Relaxed structures: Ta4MoS3Se7

One point defect at a time was put into Ta4MoS3Se7: S vacancy (site 3 of 3); Se vacancy (site 6 of 7). The perfect cell has 45 atoms. Its lattice was held, and the atoms relaxed.

Ta4MoS3Se7 (R3m), relaxed in r2SCAN+D3(BJ):
{"group": "R3m", "cell": {"a": 3.381, "c": 94.895}, "sites": [["Mo", "3a", 0, 0, 0.9996], ["S", "3a", 0, 0, 0.1519], ["S", "3a", 0, 0, 0.5165], ["S", "3a", 0, 0, 0.5488], ["Se", "3a", 0, 0, 0.1181], ["Se", "3a", 0, 0, 0.3157], ["Se", "3a", 0, 0, 0.35], ["Se", "3a", 0, 0, 0.7164], ["Se", "3a", 0, 0, 0.7518], ["Se", "3a", 0, 0, 0.9143], ["Se", "3a", 0, 0, 0.9498], ["Ta", "3a", 0, 0, 0.1993], ["Ta", "3a", 0, 0, 0.4008], ["Ta", "3a", 0, 0, 0.5987], ["Ta", "3a", 0, 0, 0.8028]]}

Ta4MoS3Se7 (R3m), relaxed in rVV10:
{"group": "R3m", "cell": {"a": 3.429, "c": 95.512}, "sites": [["Mo", "3a", 0, 0, 0.9995], ["S", "3a", 0, 0, 0.1522], ["S", "3a", 0, 0, 0.5163], ["S", "3a", 0, 0, 0.5488], ["Se", "3a", 0, 0, 0.118], ["Se", "3a", 0, 0, 0.3154], ["Se", "3a", 0, 0, 0.3502], ["Se", "3a", 0, 0, 0.7161], ["Se", "3a", 0, 0, 0.7521], ["Se", "3a", 0, 0, 0.9138], ["Se", "3a", 0, 0, 0.9498], ["Ta", "3a", 0, 0, 0.1992], ["Ta", "3a", 0, 0, 0.4008], ["Ta", "3a", 0, 0, 0.5985], ["Ta", "3a", 0, 0, 0.803]]}

A neutral S vacancy (site 3 of 3) in Ta4MoS3Se7 (R3m), 45-atom cell, relaxed in r2SCAN+D3(BJ):
44
Lattice="0 -5.8564 0 5.0718 2.9282 0 -1.6906 0.9761 31.6318" pbc="T T T"
Mo 1.691 -2.928 0.056
Mo 0 0 0.055
Mo 3.381 0 0.055
Se 0 -1.952 1.684
Se 3.381 -1.952 1.684
Se 1.691 0.976 1.684
Se 1.691 -2.928 4.774
Se 0 0 4.775
Se 3.381 0 4.775
Ta 0 -3.904 6.456
Ta 1.691 -0.976 6.456
Ta 3.381 1.952 6.456
Se 1.691 -2.928 8.141
Se 0 0 8.141
Se 3.381 0 8.141
S 0.006 -3.902 11.188
S 1.691 -0.982 11.188
S 3.374 1.956 11.189
Ta -0.011 -1.946 12.714
Ta 3.392 -1.945 12.716
Ta 1.69 0.963 12.716
S 0.005 -3.898 14.249
S 1.688 -0.984 14.249
S 3.378 1.954 14.249
S 3.382 -1.952 17.157
S 1.691 0.975 17.157
Ta 1.964 -3.086 18.763
Ta 3.109 -0.157 18.763
Ta 0 0.314 18.763
Se 0 -1.952 19.768
Se 3.381 -1.952 20.555
Se 1.691 0.976 20.555
Se 1.684 -2.924 23.588
Se 0 -0.008 23.588
Se 3.388 0.004 23.588
Ta 0 -3.911 25.273
Ta 1.696 -0.973 25.273
Ta 3.375 1.955 25.273
Se 1.689 -2.927 26.951
Se 0 -0.002 26.951
Se 3.383 0.001 26.951
Se 0 -3.904 30.061
Se 1.69 -0.976 30.061
Se 3.381 1.952 30.061

A neutral S vacancy (site 3 of 3) in Ta4MoS3Se7 (R3m), 45-atom cell, relaxed in rVV10:
44
Lattice="0 -5.9398 0 5.144 2.9699 0 -1.7148 0.99 31.8373" pbc="T T T"
Mo 1.715 -2.97 0.06
Mo 0 0 0.059
Mo 3.429 0 0.059
Se 0 -1.98 1.721
Se 3.43 -1.98 1.721
Se 1.715 0.99 1.721
Se 1.715 -2.97 4.799
Se 0 0 4.799
Se 3.43 0 4.799
Ta 0 -3.96 6.514
Ta 1.715 -0.99 6.514
Ta 3.43 1.98 6.514
Se 1.715 -2.97 8.232
Se 0 0 8.233
Se 3.43 0 8.232
S 0 -3.96 11.256
S 1.715 -0.989 11.256
S 3.43 1.98 11.256
Ta 0.001 -1.98 12.806
Ta 3.429 -1.98 12.805
Ta 1.715 0.991 12.805
S 0 -3.957 14.361
S 1.712 -0.991 14.361
S 3.432 1.978 14.361
S 3.429 -1.98 17.224
S 1.715 0.99 17.224
Ta 2.02 -3.146 18.864
Ta 3.123 -0.177 18.864
Ta 0.001 0.354 18.864
Se -0.001 -1.98 19.813
Se 3.429 -1.98 20.707
Se 1.715 0.99 20.707
Se 1.706 -2.965 23.713
Se 0 -0.009 23.713
Se 3.437 0.005 23.713
Ta 0 -3.968 25.432
Ta 1.722 -0.986 25.432
Ta 3.422 1.984 25.432
Se 1.713 -2.969 27.144
Se 0 -0.002 27.144
Se 3.431 0.001 27.144
Se 0 -3.959 30.238
Se 1.714 -0.99 30.238
Se 3.43 1.98 30.238

A neutral Se vacancy (site 6 of 7) in Ta4MoS3Se7 (R3m), 45-atom cell, relaxed in r2SCAN+D3(BJ):
44
Lattice="0 -5.8564 0 5.0718 2.9282 0 -1.6906 0.9761 31.6318" pbc="T T T"
Mo 1.691 -2.931 0.078
Mo -0.002 0.001 0.078
Mo 3.384 0.001 0.078
Se 0.002 -1.951 1.708
Se 3.38 -1.951 1.708
Se 1.691 0.974 1.708
Se 1.691 -2.928 4.792
Se 0 0 4.792
Se 3.381 0 4.792
Ta 0 -3.904 6.475
Ta 1.691 -0.976 6.475
Ta 3.381 1.952 6.475
Se 1.691 -2.928 8.157
Se 0 0 8.157
Se 3.381 0 8.157
S 0 -3.904 11.193
S 1.691 -0.976 11.192
S 3.381 1.952 11.193
Ta 0 -1.952 12.721
Ta 3.381 -1.952 12.721
Ta 1.69 0.976 12.721
S 0 -3.904 14.253
S 1.691 -0.976 14.253
S 3.381 1.952 14.253
S -0.005 -1.957 17.203
S 3.384 -1.954 17.203
S 1.692 0.983 17.203
Ta 1.69 -2.919 18.701
Ta 0.008 -0.004 18.693
Ta 3.373 -0.004 18.701
Se 3.388 -1.956 20.409
Se -0.003 -1.95 20.409
Se 1.687 0.978 20.409
Se 1.69 -2.928 23.488
Se 3.381 0 23.488
Ta -0.001 -3.595 25.281
Ta 1.959 -1.131 25.282
Ta 3.113 1.798 25.281
Se -0.001 0 26.295
Se 1.69 -2.928 27.062
Se 3.381 0 27.062
Se 0 -3.912 30.084
Se 1.685 -0.973 30.084
Se 3.388 1.956 30.084

A neutral Se vacancy (site 6 of 7) in Ta4MoS3Se7 (R3m), 45-atom cell, relaxed in rVV10:
44
Lattice="0 -5.9398 0 5.144 2.9699 0 -1.7148 0.99 31.8373" pbc="T T T"
Mo 1.715 -2.974 0.091
Mo -0.003 0.002 0.091
Mo 3.433 0.002 0.091
Se 0.002 -1.979 1.754
Se 3.428 -1.979 1.754
Se 1.715 0.988 1.754
Se 1.715 -2.97 4.824
Se 0 0 4.824
Se 3.43 0 4.824
Ta 0 -3.96 6.54
Ta 1.715 -0.99 6.54
Ta 3.43 1.98 6.54
Se 1.715 -2.97 8.256
Se 0 0 8.256
Se 3.429 0 8.256
S 0 -3.96 11.263
S 1.715 -0.99 11.263
S 3.429 1.98 11.263
Ta 0 -1.98 12.814
Ta 3.429 -1.98 12.814
Ta 1.715 0.99 12.814
S 0 -3.96 14.368
S 1.715 -0.99 14.368
S 3.429 1.98 14.368
S 0 -1.982 17.285
S 3.428 -1.979 17.285
S 1.716 0.991 17.285
Ta 1.715 -2.97 18.801
Ta 0 0 18.794
Ta 3.429 0 18.801
Se 0 -1.975 20.546
Se 3.434 -1.982 20.546
Se 1.71 0.988 20.546
Se 1.714 -2.97 23.572
Se 3.429 0.001 23.572
Ta -0.001 -3.568 25.429
Ta 2.055 -1.187 25.428
Ta 3.089 1.785 25.429
Se 0.001 0 26.291
Se 1.714 -2.97 27.282
Se 3.429 0.001 27.282
Se 0 -3.969 30.271
Se 1.707 -0.985 30.271
Se 3.437 1.984 30.271
